Relaxed structures: BiB2O4F

In BiB2O4F, one B atom in 6 (next to 1 F and 3 O) was replaced by Zn, Ge or In. All runs used one cell of 24 atoms, in which the atoms and the lattice relaxed.

BiB2O4F (P32), relaxed in HSE06:
{"group": "P3_2", "cell": {"a": 6.754, "c": 6.459}, "sites": [["B", "3a", 0.0612, 0.3532, 0.5473], ["B", "3a", 0.5698, 0.3563, 0.9966], ["Bi", "3a", 0.0982, 0.378, 0.9962], ["F", "3a", 0.0945, 0.192, 0.4314], ["O", "3a", 0.0179, 0.4887, 0.3974], ["O", "3a", 0.2281, 0.7432, 0.0159], ["O", "3a", 0.3623, 0.1295, 0.0273], ["O", "3a", 0.612, 0.2365, 0.4446]]}

BiB2O4F (P32), relaxed in PBEsol:
{"group": "P3_2", "cell": {"a": 6.709, "c": 6.465}, "sites": [["B", "3a", 0.1207, 0.0969, 0.6625], ["B", "3a", 0.3973, 0.0155, 0.8813], ["Bi", "3a", 0.4341, 0.0384, 0.3341], ["F", "3a", 0.1437, 0.5804, 0.4283], ["O", "3a", 0.0939, 0.036, 0.4452], ["O", "3a", 0.1139, 0.3146, 0.6899], ["O", "3a", 0.3539, 0.152, 0.7298], ["O", "3a", 0.5587, 0.4096, 0.3523]]}

BiB2O4F (P32), relaxed in r2SCAN:
{"group": "P3_2", "cell": {"a": 6.723, "c": 6.47}, "sites": [["B", "3a", 0.1202, 0.0965, 0.3299], ["B", "3a", 0.3965, 0.017, 0.5477], ["Bi", "3a", 0.4331, 0.0394, 0.9984], ["F", "3a", 0.1443, 0.5764, 0.0959], ["O", "3a", 0.0946, 0.0374, 0.1124], ["O", "3a", 0.109, 0.3109, 0.3579], ["O", "3a", 0.3528, 0.1529, 0.3977], ["O", "3a", 0.5578, 0.4087, 0.0169]]}

BiB2O4F (P32), relaxed in r2SCAN+D3(BJ):
{"group": "P3_2", "cell": {"a": 6.691, "c": 6.456}, "sites": [["B", "3a", 0.1203, 0.024, 0.6701], ["B", "3a", 0.3974, 0.3817, 0.4521], ["Bi", "3a", 0.4336, 0.3964, 0.0007], ["F", "3a", 0.1458, 0.5663, 0.9053], ["O", "3a", 0.0936, 0.0585, 0.8872], ["O", "3a", 0.1124, 0.7988, 0.643], ["O", "3a", 0.3536, 0.2015, 0.6022], ["O", "3a", 0.5556, 0.1477, 0.9827]]}

BiB2O4F (P32), relaxed in PBE0:
{"group": "P3_2", "cell": {"a": 6.754, "c": 6.455}, "sites": [["B", "3a", 0.12, 0.023, 0.6703], ["B", "3a", 0.3947, 0.3746, 0.4525], ["Bi", "3a", 0.4316, 0.3873, 0.0033], ["F", "3a", 0.1415, 0.5719, 0.9018], ["O", "3a", 0.0973, 0.0544, 0.8894], ["O", "3a", 0.1006, 0.7962, 0.6392], ["O", "3a", 0.3514, 0.1962, 0.6028], ["O", "3a", 0.5617, 0.1518, 0.9839]]}

Zn substituting for B (next to 1 F and 3 O) in BiB2O4F (P32), 1 in 6, spin-polarized, relaxed in HSE06:
24
Lattice="0.1519 -0.1963 6.7294 6.9261 -0.0495 0.1563 3.4166 5.8223 -0.1028" pbc="T T T"
Bi 5.78 2.502 0.121
B 8.932 3.557 0.951
O 4.041 5.62 1.187
F 2.228 2.465 1.622
O 8.706 4.681 1.846
O 5.732 3.841 1.911
O 5.853 1.15 1.973
B 9.74 5.669 2.234
Bi 6.635 5.68 2.354
Zn 5.726 2.577 3.348
O 10.076 5.472 3.601
F 4.001 2.193 4.052
O 7.078 4.731 4.279
O 1.904 0.426 4.403
O 7.045 1.916 4.564
B 7.356 0.47 4.674
Bi 8.827 3.307 4.739
B 6.149 5.419 5.189
O 5.333 4.488 5.943
O 6.92 0.041 6.015
F 3.464 0.387 6.224
B 4.053 4.864 6.49
O 3.293 3.629 6.633
O 7.966 3.099 6.77

Zn substituting for B (next to 1 F and 3 O) in BiB2O4F (P32), 1 in 6, spin-polarized, relaxed in PBEsol:
24
Lattice="0.0808 -0.1038 6.6577 6.7726 -0.0449 0.0844 3.3457 5.8634 -0.0556" pbc="T T T"
B 8.732 3.547 0.91
O 3.929 5.702 1.23
F 2.252 2.445 1.664
O 5.58 3.841 1.81
O 8.484 4.647 1.833
O 5.411 1.098 1.899
B 9.479 5.729 2.149
Bi 6.431 5.755 2.228
Zn 5.504 2.576 3.167
O 9.857 5.571 3.537
O 6.917 4.884 4.228
F 4.01 2.372 4.318
O 1.865 0.602 4.38
O 6.804 2.018 4.423
B 7.161 0.585 4.555
Bi 8.625 3.416 4.621
B 6.026 5.57 5.159
O 6.675 0.155 5.88
O 5.193 4.658 5.923
F 3.455 0.454 6.196
B 3.914 5.032 6.52
Bi 5.622 2.405 6.595
O 7.722 3.141 6.648
O 3.176 3.756 6.596

Zn substituting for B (next to 1 F and 3 O) in BiB2O4F (P32), 1 in 6, spin-polarized, relaxed in r2SCAN:
24
Lattice="0.1148 -0.1748 6.7095 6.8393 -0.0653 0.119 3.3606 5.761 -0.1033" pbc="T T T"
B 8.791 3.473 0.932
O 4.001 5.577 1.146
F 2.18 2.436 1.724
O 5.598 3.85 1.828
O 8.565 4.64 1.763
O 5.702 1.161 1.963
B 9.63 5.628 2.151
Bi 3.196 -0.064 2.378
Zn 5.624 2.64 3.274
O 9.994 5.386 3.513
F 3.984 2.171 4.123
O 6.949 4.71 4.212
O 1.873 0.554 4.467
O 6.854 1.9 4.526
B 7.224 0.469 4.622
Bi 8.717 3.211 4.708
B 6.054 5.383 5.156
O 6.733 -0.015 5.938
O 5.219 4.44 5.87
F 3.47 0.344 6.25
B 3.961 4.807 6.488
O 3.225 3.54 6.641
Bi 5.737 2.234 6.73
O 7.813 2.98 6.735

Zn substituting for B (next to 1 F and 3 O) in BiB2O4F (P32), 1 in 6, spin-polarized, relaxed in r2SCAN+D3(BJ):
24
Lattice="0.1179 -0.1785 6.6947 6.8063 -0.0786 0.1222 3.3327 5.704 -0.1058" pbc="T T T"
B 8.731 3.414 0.936
O 3.995 5.513 1.145
F 2.141 2.403 1.746
O 8.512 4.592 1.748
O 5.537 3.833 1.808
O 5.697 1.155 1.97
B 9.589 5.56 2.148
Bi 3.196 -0.033 2.365
Zn 5.606 2.646 3.27
O 9.94 5.301 3.508
F 3.966 2.127 4.098
O 6.905 4.653 4.185
O 1.865 0.564 4.468
O 6.802 1.869 4.526
B 7.182 0.444 4.621
Bi 8.682 3.155 4.705
B 6.019 5.321 5.136
O 5.186 4.376 5.839
O 6.691 -0.044 5.935
F 3.471 0.327 6.24
B 3.941 4.743 6.478
O 3.208 3.472 6.634
Bi 5.691 2.167 6.703
O 7.762 2.918 6.728

Zn substituting for B (next to 1 F and 3 O) in BiB2O4F (P32), 1 in 6, spin-polarized, relaxed in PBE0:
24
Lattice="0.1506 -0.1945 6.728 6.9215 -0.0499 0.155 3.4139 5.8141 -0.1021" pbc="T T T"
Bi 5.773 2.495 0.12
B 8.925 3.55 0.951
O 4.043 5.612 1.187
F 2.224 2.459 1.629
O 8.701 4.675 1.845
O 5.724 3.844 1.907
O 5.856 1.151 1.972
B 9.735 5.662 2.235
Bi 6.632 5.68 2.35
Zn 5.719 2.582 3.345
O 10.072 5.46 3.6
F 3.995 2.187 4.046
O 7.073 4.728 4.275
O 1.902 0.435 4.406
O 7.032 1.915 4.565
B 7.348 0.47 4.673
Bi 8.82 3.297 4.737
B 6.144 5.413 5.186
O 5.327 4.481 5.936
O 6.911 0.039 6.013
F 3.464 0.385 6.226
B 4.049 4.855 6.488
O 3.291 3.619 6.635
O 7.959 3.093 6.769

Ge substituting for B (next to 1 F and 3 O) in BiB2O4F (P32), 1 in 6, spin-polarized, relaxed in r2SCAN+D3(BJ):
24
Lattice="0.1253 -0.0773 6.502 6.966 -0.0932 0.1319 3.4007 5.9037 -0.0049" pbc="T T T"
Bi 5.868 2.516 0.11
B 3.975 5.297 0.069
B 8.965 3.64 0.906
F 2.246 2.459 1.363
O 4.03 5.629 1.488
O 5.685 1.071 2.03
O 8.764 4.61 1.976
O 5.821 3.588 2.089
Bi 6.334 5.703 2.214
B 9.736 5.666 2.325
Ge 5.575 2.339 3.343
F 3.725 2.054 3.394
O 9.946 5.576 3.775
O 7.216 1.939 4.145
O 1.876 0.311 4.151
O 7.088 4.867 4.237
B 0.479 0.621 4.416
Bi 8.872 3.619 4.475
B 6.206 5.602 5.128
F 3.551 0.69 5.853
O 7.175 0.397 5.963
O 5.457 4.827 6.115
O 3.221 4.041 6.372
O 7.913 3.42 6.527

In substituting for B (next to 1 F and 3 O) in BiB2O4F (P32), 1 in 6, relaxed in HSE06:
24
Lattice="0.1439 -0.2023 6.7032 6.8759 -0.2361 0.1486 3.2316 6.1091 -0.1081" pbc="T T T"
B 3.744 5.567 -0.075
O 7.728 3.187 0.092
Bi 5.789 2.277 0.178
B 8.799 3.723 0.955
O 3.761 5.966 1.344
F 2.42 2.895 1.625
O 5.542 3.706 1.828
O 8.397 4.826 1.802
Bi 5.916 5.736 1.871
O 5.559 1.077 1.978
B 6.133 -0.27 2.345
In 5.675 2.526 3.497
O 9.578 5.738 3.667
O 1.834 -0.125 4.191
O 7.389 1.692 4.314
F 3.85 2.466 4.332
B 0.507 0.491 4.453
O 6.557 4.204 4.474
Bi 8.685 3.51 4.742
B 5.967 5.382 5.085
F 3.819 0.129 5.557
O 7.036 0.096 6.034
O 5.287 5.074 6.336
O 3.067 4.163 6.515

In substituting for B (next to 1 F and 3 O) in BiB2O4F (P32), 1 in 6, relaxed in PBEsol:
24
Lattice="0.1386 -0.1885 6.669 6.8095 -0.2499 0.1429 3.1889 6.1302 -0.0961" pbc="T T T"
B 3.72 5.593 -0.043
Bi 5.685 2.25 0.131
B 8.695 3.7 0.94
O 3.729 5.989 1.372
F 2.373 2.85 1.585
O 5.388 3.678 1.793
O 8.309 4.778 1.847
Bi 5.933 5.694 1.912
O 5.434 1.024 1.963
B 9.267 5.836 2.246
In 5.571 2.52 3.458
O 9.472 5.754 3.685
O 1.853 -0.019 4.188
O 7.273 1.728 4.306
O 6.477 4.286 4.338
F 3.781 2.46 4.393
B 0.508 0.54 4.453
Bi 8.607 3.569 4.675
B 5.927 5.437 5.061
F 3.875 0.103 5.552
O 6.983 0.121 6.028
O 5.256 5.092 6.306
O 3.029 4.202 6.484
O 7.745 3.046 6.733

In substituting for B (next to 1 F and 3 O) in BiB2O4F (P32), 1 in 6, relaxed in r2SCAN:
24
Lattice="0.1424 -0.1933 6.7139 6.8257 -0.252 0.1476 3.1926 6.078 -0.1009" pbc="T T T"
B 3.712 5.545 -0.058
O 7.665 3.128 0.097
Bi 5.695 2.276 0.163
B 8.728 3.656 0.969
O 3.718 5.969 1.355
F 2.39 2.843 1.66
O 5.463 3.699 1.832
O 8.316 4.766 1.809
Bi 5.896 5.735 1.891
O 5.461 1.055 1.972
B 6.078 -0.278 2.341
In 5.614 2.507 3.493
O 9.476 5.706 3.672
O 1.831 -0.11 4.205
O 7.335 1.682 4.31
F 3.778 2.412 4.326
B 0.498 0.501 4.46
O 6.492 4.175 4.488
Bi 8.635 3.497 4.75
B 5.931 5.366 5.102
F 3.854 0.126 5.55
O 6.958 0.073 6.037
O 5.263 5.086 6.364
O 3.075 4.113 6.559

In substituting for B (next to 1 F and 3 O) in BiB2O4F (P32), 1 in 6, relaxed in r2SCAN+D3(BJ):
24
Lattice="0.1398 -0.1862 6.7043 6.7824 -0.259 0.1451 3.1644 6.0329 -0.0962" pbc="T T T"
B 3.686 5.507 -0.049
O 7.617 3.072 0.099
Bi 5.629 2.269 0.155
B 8.673 3.596 0.974
O 3.686 5.946 1.356
F 2.373 2.79 1.674
O 5.415 3.683 1.826
O 8.254 4.706 1.808
Bi 5.864 5.719 1.894
O 5.394 1.041 1.958
B 6.033 -0.282 2.33
In 5.568 2.488 3.479
O 9.399 5.662 3.662
O 1.824 -0.098 4.201
O 7.286 1.673 4.297
F 3.733 2.375 4.31
B 0.49 0.505 4.453
O 6.443 4.142 4.493
Bi 8.582 3.473 4.75
B 5.896 5.338 5.1
F 3.858 0.133 5.538
O 6.894 0.059 6.02
O 5.236 5.074 6.366
O 3.073 4.062 6.571

In substituting for B (next to 1 F and 3 O) in BiB2O4F (P32), 1 in 6, relaxed in PBE0:
24
Lattice="0.1436 -0.2021 6.7017 6.8744 -0.2358 0.1483 3.231 6.1056 -0.108" pbc="T T T"
B 3.744 5.564 -0.074
O 7.726 3.185 0.092
Bi 5.787 2.279 0.176
B 8.797 3.72 0.955
O 3.76 5.964 1.345
F 2.418 2.891 1.628
O 5.541 3.706 1.829
O 8.395 4.823 1.8
Bi 5.916 5.736 1.871
O 5.556 1.078 1.975
B 6.131 -0.268 2.344
In 5.675 2.525 3.496
O 9.572 5.737 3.666
O 1.833 -0.13 4.189
O 7.39 1.691 4.311
F 3.848 2.462 4.329
B 0.507 0.49 4.452
O 6.557 4.199 4.476
Bi 8.686 3.509 4.739
B 5.966 5.378 5.085
F 3.819 0.131 5.555
O 7.034 0.096 6.033
O 5.287 5.073 6.336
O 3.069 4.158 6.515
